Relaxed structures: Zn3Al2Ge3N8

Biaxial strain was applied to Zn3Al2Ge3N8 in the (001) plane. Positive strain is tensile. Indices refer to the conventional cell of the ordered crystal (Cmm2). The atoms and the rest of the lattice relaxed, so that the only stress is the imposed one.

Zn3Al2Ge3N8 (Cmm2), +0.75% biaxial strain in the (001) plane, relaxed in PBEsol (Quantum ESPRESSO):
{"group": "Cmm2", "cell": {"a": 6.415, "b": 6.419, "c": 8.817}, "sites": [["Al", "2a", 0, 0, 0.0073], ["Al", "2a", 0, 0, 0.494], ["Ge", "2b", 0, 0.5, 0.4916], ["Ge", "4c", 0.25, 0.25, 0.7525], ["N", "4d", 0.2371, 0, 0.1158], ["N", "4d", 0.2466, 0.5, 0.6276], ["N", "4e", 0, 0.2362, 0.8602], ["N", "4e", 0, 0.2525, 0.3967], ["Zn", "2b", 0, 0.5, 0.0163], ["Zn", "4c", 0.25, 0.25, 0.2424]]}

Zn3Al2Ge3N8 (Cmm2), +1.5% biaxial strain in the (001) plane, relaxed in PBEsol (Quantum ESPRESSO):
{"group": "Cmm2", "cell": {"a": 6.463, "b": 6.466, "c": 8.726}, "sites": [["Al", "2a", 0, 0, 0.5064], ["Al", "2a", 0, 0, 0.9928], ["Ge", "2b", 0, 0.5, 0.5083], ["Ge", "4c", 0.25, 0.25, 0.2474], ["N", "4d", 0.2371, 0, 0.8844], ["N", "4d", 0.2465, 0.5, 0.3725], ["N", "4e", 0, 0.236, 0.1397], ["N", "4e", 0, 0.2528, 0.603], ["Zn", "2b", 0, 0.5, 0.9831], ["Zn", "4c", 0.25, 0.25, 0.7576]]}

Zn3Al2Ge3N8 (Cmm2), +2.25% biaxial strain in the (001) plane, relaxed in PBEsol (Quantum ESPRESSO):
{"group": "Cmm2", "cell": {"a": 6.51, "b": 6.514, "c": 8.634}, "sites": [["Al", "2a", 0, 0, 0.007], ["Al", "2a", 0, 0, 0.4932], ["Ge", "2b", 0, 0.5, 0.4917], ["Ge", "4c", 0.25, 0.25, 0.7526], ["N", "4d", 0.237, 0, 0.1155], ["N", "4d", 0.2464, 0.5, 0.6273], ["N", "4e", 0, 0.2358, 0.8603], ["N", "4e", 0, 0.253, 0.3973], ["Zn", "2b", 0, 0.5, 0.0175], ["Zn", "4c", 0.25, 0.25, 0.2423]]}

Zn3Al2Ge3N8 (Cmm2), +2.25% biaxial strain in the (001) plane, other dimensions held, relaxed in PBEsol (Quantum ESPRESSO):
{"group": "Cmm2", "cell": {"a": 6.51, "b": 6.514, "c": 8.907}, "sites": [["Al", "2a", 0, 0, 0.0068], ["Al", "2a", 0, 0, 0.4941], ["Ge", "2b", 0, 0.5, 0.4921], ["Ge", "4c", 0.25, 0.25, 0.7522], ["N", "4d", 0.2364, 0, 0.1154], ["N", "4d", 0.2464, 0.5, 0.6276], ["N", "4e", 0, 0.2356, 0.8595], ["N", "4e", 0, 0.2531, 0.3978], ["Zn", "2b", 0, 0.5, 0.0186], ["Zn", "4c", 0.25, 0.25, 0.2418]]}
